Computed properties of SrNiPdSi (R3m)

This crystal was derived from SrNiCuSi (R3m) by replacing Cu by Pd.

How was it computed?
VASP relaxed the cell in r2SCAN, with PBE PAW potentials (Si, Ni, Sr_sv, Pd), a 500 eV cutoff, Gaussian smearing of 0.1 eV. That geometry also served for RPA@r2SCAN (VASP). A copy was also relaxed with PBEsol (VASP).

Computing times, on virtual CPUs of a shared Intel Xeon server
Method | k-points | One run
r2SCAN (VASP) | 11×11×11 | 5.4 min on 2 CPUs
PBEsol (VASP) | 11×11×11 | 1.8 min on 1 CPU
r2SCAN-L (VASP) | 11×11×11 | 7 min on 1 CPU
RPA@r2SCAN (VASP) | n/a | 1.7 h on 16 CPUs
One run is the wall time to compute the 4-atom cell from scratch, at fixed geometry with those k-points, plus any analysis of its bands, orbitals and charges, which differs between methods. The RPA's time for a cell covers about twenty starts of its program, on the primitive cell and several k-meshes, which count as one run.

The properties listed below are for a state with no moment on Ni. The RPA's numerical error is about 5 meV per atom in a crystal with a clear gap and 15 in one without, or at times three times that, so it doesn't resolve smaller differences. Its formation energies count from magnetic elements whose own energies can be 0.1 to 0.2 eV per atom off. The Fermi velocity is from interpolated bands, which at times puts it 10 to 20% too low. The density of states is a broadened average over interpolated bands, and can be 20% or more from the value at the Fermi level itself.

Where are the atoms?
{"space_group": "R3m (No. 160, hexagonal axes)", "abc_angstrom": [4.142, 4.142, 16.033], "angles": [90, 90, 120], "sites": [["Si", "3a", 0, 0, 0.5076], ["Ni", "3a", 0, 0, 0.1939], ["Pd", "3a", 0, 0, 0.8065], ["Sr", "3a", 0, 0, 0.0014]]}

What does the calculation predict?
Property | Method and value
Formation energy (eV/atom) | r2SCAN gives −0.593, PBEsol gives −0.594, RPA@r2SCAN gives −0.543
Volume per atom (Å³) | r2SCAN gives 19.85, PBEsol gives 19.41
Density of states at E_F (states/eV per atom) | r2SCAN gives 0.53, PBEsol gives 0.55
Mean Fermi velocity (10⁵ m/s) | r2SCAN gives 6.1, PBEsol gives 5.7

It has no band gap in r2SCAN, and the states at the Fermi level are mainly Ni d and Pd d.

What is known of its stability?
At 0 K, the machine-learned potential SevenNet-l3i5 finds no imaginary vibration in a supercell of 32 atoms.